Relaxed structures: Cu2Sb

In Cu2Sb, one Sb atom in 8 was replaced by Sn, Pb or Bi. All runs used one cell of 24 atoms, in which the atoms and the lattice relaxed.

Sn substituting for Sb in Cu2Sb (P4/nmm), 1 in 8, relaxed in PBEsol (VASP):
{"group": "I4mm", "cell": {"a": 7.901, "c": 12.124}, "sites": [["Cu", "2a", 0, 0, 0.1314], ["Cu", "2a", 0, 0, 0.6306], ["Cu", "4b", 0, 0.5, 0.1327], ["Cu", "8c", 0.2493, 0.2493, 0.3682], ["Cu", "8d", 0, 0.2502, 0.9998], ["Cu", "8d", 0, 0.2503, 0.5004], ["Sb", "2a", 0, 0, 0.8475], ["Sb", "4b", 0, 0.5, 0.3489], ["Sb", "8c", 0.249, 0.249, 0.152], ["Sn", "2a", 0, 0, 0.3464]]}

Pb substituting for Sb in Cu2Sb (P4/nmm), 1 in 8, relaxed in PBEsol (VASP):
{"group": "I4mm", "cell": {"a": 7.928, "c": 12.159}, "sites": [["Cu", "2a", 0, 0, 0.1221], ["Cu", "2a", 0, 0, 0.6294], ["Cu", "4b", 0, 0.5, 0.1345], ["Cu", "8c", 0.2473, 0.2473, 0.8693], ["Cu", "8d", 0, 0.2527, 0.5016], ["Cu", "8d", 0, 0.2537, 0.0002], ["Pb", "2a", 0, 0, 0.3404], ["Sb", "2a", 0, 0, 0.8482], ["Sb", "4b", 0, 0.5, 0.3494], ["Sb", "8c", 0.2495, 0.2495, 0.152]]}

Bi substituting for Sb in Cu2Sb (P4/nmm), 1 in 8, relaxed in PBEsol (VASP):
{"group": "I4mm", "cell": {"a": 7.94, "c": 12.164}, "sites": [["Bi", "2a", 0, 0, 0.3433], ["Cu", "2a", 0, 0, 0.1212], ["Cu", "2a", 0, 0, 0.6303], ["Cu", "4b", 0, 0.5, 0.1345], ["Cu", "8c", 0.2471, 0.2471, 0.869], ["Cu", "8d", 0, 0.2536, 0.5018], ["Cu", "8d", 0, 0.2539, 0], ["Sb", "2a", 0, 0, 0.8488], ["Sb", "4b", 0, 0.5, 0.3491], ["Sb", "8c", 0.2498, 0.2498, 0.1516]]}
